Magnetic moments of Ba2InCrO5 (Ima2)

The starting structure is that of Ba2InGaO5 (Ima2), with Ga replaced by Cr.

Method
VASP relaxed the atoms and the lattice in PBE+U, with PBE PAW potentials (O, Cr_pv, In_d, Ba_sv_GW), a 520 eV cutoff, Gaussian smearing of 0.05 eV, U = 3.7 eV on Cr d and 4×4×4 k-points along the computed cell's own vectors. r2SCAN was run once at that geometry, with no U, from the same starting spins. Its potential for Cr has the 3p shell in the core. The spins are collinear and spin–orbit coupling is left out, so no moment has an orbital part. An atom's moment is the part within a sphere round it, so the atoms' moments needn't add up to the cell's. In a test, such moments on V to Ni lay typically 0.2 to 0.4 μB from measured ordered moments. In a test, a search of spin orders like the one below ended with antiparallel spins for three in four known antiferromagnets, and with parallel ones for seven in eight ferromagnets.

Computing times, on virtual CPUs of a shared server
Method | k-points | Work | Runs | Total CPU time
PBE+U (VASP) | 4×4×4 | 1 cell of 18 atoms, relaxed | 8 | 3.4 h
r2SCAN (VASP) | 4×4×4 | 1 cell of 18 atoms, fixed geometry | 1 | 61 min
A total includes any relaxation, mostly from another method's geometry, and further runs for band edges, spin states, other properties or references, whose cells and meshes can differ.

The PBE+U formation energy is against the pure elements, each relaxed by the same method but with no U on Cr. It includes the fitted corrections of Wang et al. (2021) that the Materials Project uses: −0.687 eV for each O and −1.999 eV for each Cr. In a test on known compounds, such values lay typically 0.05 eV per atom from measured enthalpies, and over 0.18 in one case of ten. It doesn't show whether the crystal is stable against other compounds.

Structure
The crystal is orthorhombic (Ima2). Its 18-atom cell in JSON:
{"lattice_angstrom": [[0.0, 0.0, 6.0046], [0.0, 6.132, 0.0], [-8.1554, 3.066, 3.0023]], "species": ["O", "O", "O", "O", "O", "O", "O", "O", "O", "O", "Cr", "Cr", "In", "In", "Ba", "Ba", "Ba", "Ba"], "fractional": [[0.7401, 0.7566, 0.9808], [0.7209, 0.2434, 0.0192], [0.2209, 0.2374, 0.0192], [0.2401, 0.7626, 0.9808], [0.3274, 0.4094, 0.2849], [0.6123, 0.5906, 0.7151], [0.1123, 0.1943, 0.7151], [0.8274, 0.8057, 0.2849], [0.0451, 0.9372, 0.5], [0.5451, 0.0628, 0.5], [0.2485, 0.1795, 0.5], [0.7485, 0.8205, 0.5], [0.4772, 0.5, 0.0], [0.9772, 0.0, 0.0], [0.8645, 0.3959, 0.2269], [0.0914, 0.6041, 0.7731], [0.5914, 0.1228, 0.7731], [0.3645, 0.8772, 0.2269]]}

Spin moments in μB, in the same order of atoms:
PBE+U: 0.00 0.00 0.00 0.00 0.00 0.00 0.00 0.00 0.00 0.00 2.80 −2.79 0.00 0.00 0.00 0.00 0.00 0.00
r2SCAN: 0.00 0.00 0.00 0.00 0.02 −0.02 0.02 −0.02 0.00 0.00 2.66 −2.66 0.00 0.00 0.00 0.00 0.00 0.00

Results
Property | Method and value
Net spin moment of the 18-atom cell | PBE+U gives 0.00 μB, r2SCAN gives 0.00 μB
Formation energy | PBE+U gives −2.484 eV/atom
Volume | PBE+U gives 16.68 Å³ per atom

In PBE+U the state given has antiparallel spins that cancel, and a gap at the computed k-points. Its spins started with sizes of 4 μB on Cr. The crystal was first relaxed from a start with parallel spins, and one other pattern of signs was then tried at that geometry. That lay 166 meV per atom of Cr below the first state, so it was relaxed in its turn and is the one given. The first had parallel spins, with a net moment of 6.00 μB for this cell. An order that wasn't tried may lie lower. The relaxation kept the symmetry of the atoms and their starting spins. Any distortions of under 0.02 Å were then averaged out.